Relaxed structures: K2Pt

Films of K2Pt were cut with (110), (111) or (311) faces. Each has the bulk's composition, and bare surfaces. The in-plane lattice was held at the bulk's, and all atoms relaxed.

K2Pt (Fm-3m), relaxed in HSE06:
{"group": "Fm-3m", "cell": {"a": 7.662}, "sites": [["K", "8c", 0.25, 0.25, 0.25], ["Pt", "4a", 0, 0, 0]]}

The (110) surface of K2Pt (Fm-3m), 10.6 Å film, relaxed in HSE06:
12
Lattice="5.418 0 0 0 7.6622 0 0 0 20.9301" pbc="T T F"
K 0 2.052 6.456
K 0 5.611 6.456
Pt 2.709 3.831 6.571
Pt 0 0 8.988
K 2.709 1.913 9.152
K 2.709 5.749 9.152
K 0 1.918 11.778
K 0 5.744 11.778
Pt 2.709 3.831 11.942
Pt 0 0 14.359
K 2.709 1.779 14.474
K 2.709 5.883 14.474

The (110) surface of K2Pt (Fm-3m), 10.6 Å film, relaxed in PBEsol:
12
Lattice="5.2867 0 0 0 7.4766 0 0 0 20.9301" pbc="T T F"
K 0 1.995 6.541
K 0 5.482 6.541
Pt 2.643 3.738 6.678
Pt 0 0 9.019
K 2.643 1.864 9.196
K 2.643 5.613 9.196
K 0 1.874 11.734
K 0 5.602 11.734
Pt 2.643 3.738 11.911
Pt 0 0 14.252
K 2.643 1.744 14.389
K 2.643 5.733 14.389

The (110) surface of K2Pt (Fm-3m), 10.6 Å film, relaxed in r2SCAN:
12
Lattice="5.337 0 0 0 7.5477 0 0 0 20.9301" pbc="T T F"
K 0 2.014 6.497
K 0 5.533 6.497
Pt 2.669 3.774 6.646
Pt 0 0 9.009
K 2.669 1.88 9.186
K 2.669 5.667 9.186
K 0 1.893 11.744
K 0 5.654 11.744
Pt 2.669 3.774 11.921
Pt 0 0 14.284
K 2.669 1.76 14.433
K 2.669 5.788 14.433

The (111) surface of K2Pt (Fm-3m), 8.6 Å film, relaxed in HSE06:
6
Lattice="5.418 0 0 -2.709 4.6921 0 0 0 19.4749" pbc="T T F"
K 0 0 6.457
Pt 2.709 1.564 7.498
K 0 3.128 8.668
K 2.709 1.564 10.807
Pt 0 3.128 11.977
K 0 0 13.018

The (111) surface of K2Pt (Fm-3m), 8.6 Å film, relaxed in PBEsol:
6
Lattice="5.2867 0 0 -2.6434 4.5784 0 0 0 19.4749" pbc="T T F"
K 0 0 6.521
Pt 2.643 1.526 7.555
K 0 3.052 8.694
K 2.643 1.526 10.781
Pt 0 3.052 11.92
K 0 0 12.954

The (111) surface of K2Pt (Fm-3m), 8.6 Å film, relaxed in r2SCAN:
6
Lattice="5.337 0 0 -2.6685 4.622 0 0 0 19.4749" pbc="T T F"
K 0 0 6.482
Pt 2.669 1.541 7.536
K 0 3.081 8.683
K 2.669 1.541 10.792
Pt 0 3.081 11.939
K 0 0 12.993

The (311) surface of K2Pt (Fm-3m), 11.3 Å film, relaxed in HSE06:
15
Lattice="5.418 0 0 -2.709 8.9848 0 0 0 23.1442" pbc="T T F"
K 0 7.875 6.548
Pt 0 5.005 7.107
K 0 2.016 7.883
K 2.709 4.438 8.44
Pt 2.709 0.804 9.172
K 0 6.505 9.945
K 2.709 8.897 11.105
Pt 2.709 5.718 11.572
K 2.709 2.538 12.04
K 0 4.93 13.199
Pt 0 1.647 13.972
K 2.709 6.997 14.704
K 2.709 0.435 15.261
Pt 0 6.43 16.037
K 0 3.56 16.596

The (311) surface of K2Pt (Fm-3m), 11.3 Å film, relaxed in PBEsol:
15
Lattice="5.2867 0 0 -2.6434 8.7671 0 0 0 23.1442" pbc="T T F"
K 0 7.696 6.653
Pt 0 4.891 7.233
K 0 1.953 7.942
K 2.643 4.3 8.556
Pt 2.643 0.792 9.226
K 0 6.371 9.993
K 2.643 8.696 11.101
Pt 2.643 5.579 11.572
K 2.643 2.462 12.043
K 0 4.788 13.151
Pt 0 1.599 13.918
K 2.643 6.858 14.589
K 2.643 0.438 15.202
Pt 0 6.267 15.911
K 0 3.462 16.491

The (311) surface of K2Pt (Fm-3m), 11.3 Å film, relaxed in r2SCAN:
15
Lattice="5.337 0 0 -2.6685 8.8505 0 0 0 23.1442" pbc="T T F"
K 0 7.765 6.591
Pt 0 4.934 7.2
K 0 1.964 7.898
K 2.669 4.326 8.535
Pt 2.669 0.802 9.206
K 0 6.437 9.979
K 2.669 8.782 11.092
Pt 2.669 5.632 11.572
K 2.669 2.482 12.052
K 0 4.828 13.165
Pt 0 1.612 13.938
K 2.669 6.938 14.61
K 2.669 0.45 15.246
Pt 0 6.33 15.945
K 0 3.5 16.553
